Relaxed structures: Ta2WMoSe8

Biaxial strain was applied to Ta2WMoSe8 in the (010) plane. Positive strain is tensile. Indices refer to the conventional cell of the ordered crystal (Pmm2). The atoms and the rest of the lattice relaxed, so that the only stress is the imposed one.

Ta2WMoSe8 (Pmm2), relaxed in r2SCAN+rVV10 (VASP):
{"group": "Pmm2", "cell": {"a": 3.388, "b": 12.991, "c": 5.873}, "sites": [["Mo", "1d", 0.5, 0.5, 0.8367], ["Se", "2g", 0, 0.1253, 0.3295], ["Se", "2g", 0, 0.374, 0.6708], ["Se", "2h", 0.5, 0.1301, 0.8349], ["Se", "2h", 0.5, 0.3713, 0.165], ["Ta", "1a", 0, 0, 0.6748], ["Ta", "1b", 0, 0.5, 0.3302], ["W", "1c", 0.5, 0, 0.1581]]}

Ta2WMoSe8 (Pmm2), relaxed in LDA (SIESTA):
{"group": "Pmm2", "cell": {"a": 3.339, "b": 12.605, "c": 5.789}, "sites": [["Mo", "1d", 0.5, 0.5, 0.8341], ["Se", "2g", 0, 0.1315, 0.3287], ["Se", "2g", 0, 0.3677, 0.6718], ["Se", "2h", 0.5, 0.1347, 0.8336], ["Se", "2h", 0.5, 0.3669, 0.1657], ["Ta", "1a", 0, 0, 0.67], ["Ta", "1b", 0, 0.5, 0.3358], ["W", "1c", 0.5, 0, 0.1606]]}

Ta2WMoSe8 (Pmm2), +1.2% biaxial strain in the (010) plane, relaxed in PBE+D3(BJ) (VASP):
{"group": "Pmm2", "cell": {"a": 3.392, "b": 12.56, "c": 5.884}, "sites": [["Mo", "1d", 0.5, 0.5, 0.8346], ["Se", "2g", 0, 0.1311, 0.3286], ["Se", "2g", 0, 0.3687, 0.6716], ["Se", "2h", 0.5, 0.134, 0.8356], ["Se", "2h", 0.5, 0.367, 0.1641], ["Ta", "1a", 0, 0, 0.6697], ["Ta", "1b", 0, 0.5, 0.3332], ["W", "1c", 0.5, 0, 0.1627]]}

Ta2WMoSe8 (Pmm2), +1.2% biaxial strain in the (010) plane, relaxed in LDA (SIESTA):
{"group": "Pmm2", "cell": {"a": 3.379, "b": 12.523, "c": 5.858}, "sites": [["Mo", "1d", 0.5, 0.5, 0.8348], ["Se", "2g", 0, 0.1313, 0.3293], ["Se", "2g", 0, 0.3685, 0.6708], ["Se", "2h", 0.5, 0.1341, 0.8347], ["Se", "2h", 0.5, 0.367, 0.165], ["Ta", "1a", 0, 0, 0.6699], ["Ta", "1b", 0, 0.5, 0.3332], ["W", "1c", 0.5, 0, 0.1623]]}

Ta2WMoSe8 (Pmm2), +2.4% biaxial strain in the (010) plane, relaxed in PBE+D3(BJ) (VASP):
{"group": "Pmm2", "cell": {"a": 3.432, "b": 12.5, "c": 5.954}, "sites": [["Mo", "1d", 0.5, 0.5, 0.835], ["Se", "2g", 0, 0.1306, 0.3286], ["Se", "2g", 0, 0.3695, 0.6714], ["Se", "2h", 0.5, 0.1333, 0.836], ["Se", "2h", 0.5, 0.3676, 0.1639], ["Ta", "1a", 0, 0, 0.6696], ["Ta", "1b", 0, 0.5, 0.3325], ["W", "1c", 0.5, 0, 0.1631]]}

Ta2WMoSe8 (Pmm2), +2.4% biaxial strain in the (010) plane, relaxed in LDA (SIESTA):
{"group": "Pmm2", "cell": {"a": 3.419, "b": 12.454, "c": 5.927}, "sites": [["Mo", "1d", 0.5, 0.5, 0.8355], ["Se", "2g", 0, 0.1309, 0.329], ["Se", "2g", 0, 0.3692, 0.671], ["Se", "2h", 0.5, 0.1334, 0.8348], ["Se", "2h", 0.5, 0.3675, 0.1651], ["Ta", "1a", 0, 0, 0.6694], ["Ta", "1b", 0, 0.5, 0.3329], ["W", "1c", 0.5, 0, 0.1625]]}

Ta2WMoSe8 (Pmm2), +3.6% biaxial strain in the (010) plane, relaxed in PBE+D3(BJ) (VASP):
{"group": "Pmm2", "cell": {"a": 3.472, "b": 12.447, "c": 6.024}, "sites": [["Mo", "1d", 0.5, 0.5, 0.8352], ["Se", "2g", 0, 0.13, 0.3285], ["Se", "2g", 0, 0.3702, 0.6713], ["Se", "2h", 0.5, 0.1326, 0.8364], ["Se", "2h", 0.5, 0.3681, 0.1638], ["Ta", "1a", 0, 0, 0.6696], ["Ta", "1b", 0, 0.5, 0.3321], ["W", "1c", 0.5, 0, 0.1633]]}

Ta2WMoSe8 (Pmm2), +3.6% biaxial strain in the (010) plane, relaxed in r2SCAN+rVV10 (VASP):
{"group": "Pmm2", "cell": {"a": 3.508, "b": 12.832, "c": 6.081}, "sites": [["Mo", "1d", 0.5, 0.5, 0.8358], ["Se", "2g", 0, 0.1244, 0.329], ["Se", "2g", 0, 0.3755, 0.6702], ["Se", "2h", 0.5, 0.1276, 0.8366], ["Se", "2h", 0.5, 0.373, 0.1641], ["Ta", "1a", 0, 0, 0.6722], ["Ta", "1b", 0, 0.5, 0.33], ["W", "1c", 0.5, 0, 0.162]]}

Ta2WMoSe8 (Pmm2), +3.6% biaxial strain in the (010) plane, relaxed in LDA (SIESTA):
{"group": "Pmm2", "cell": {"a": 3.459, "b": 12.392, "c": 5.997}, "sites": [["Mo", "1d", 0.5, 0.5, 0.8355], ["Se", "2g", 0, 0.1304, 0.329], ["Se", "2g", 0, 0.3698, 0.6707], ["Se", "2h", 0.5, 0.1329, 0.8353], ["Se", "2h", 0.5, 0.3679, 0.1649], ["Ta", "1a", 0, 0, 0.6694], ["Ta", "1b", 0, 0.5, 0.3324], ["W", "1c", 0.5, 0, 0.1629]]}

Ta2WMoSe8 (Pmm2), +3.6% biaxial strain in the (010) plane, other dimensions held, relaxed in PBE+D3(BJ) (VASP):
{"group": "Pmm2", "cell": {"a": 3.472, "b": 12.627, "c": 6.024}, "sites": [["Mo", "1d", 0.5, 0.5, 0.8353], ["Se", "2g", 0, 0.1284, 0.3285], ["Se", "2g", 0, 0.3718, 0.6712], ["Se", "2h", 0.5, 0.1311, 0.8364], ["Se", "2h", 0.5, 0.3697, 0.1638], ["Ta", "1a", 0, 0, 0.6699], ["Ta", "1b", 0, 0.5, 0.3319], ["W", "1c", 0.5, 0, 0.163]]}

Ta2WMoSe8 (Pmm2), +3.6% biaxial strain in the (010) plane, other dimensions held, relaxed in LDA (SIESTA):
{"group": "Pmm2", "cell": {"a": 3.459, "b": 12.603, "c": 5.997}, "sites": [["Mo", "1d", 0.5, 0.5, 0.8358], ["Se", "2g", 0, 0.1285, 0.3287], ["Se", "2g", 0, 0.3716, 0.6709], ["Se", "2h", 0.5, 0.131, 0.8351], ["Se", "2h", 0.5, 0.3698, 0.1651], ["Ta", "1a", 0, 0, 0.6695], ["Ta", "1b", 0, 0.5, 0.3325], ["W", "1c", 0.5, 0, 0.1624]]}
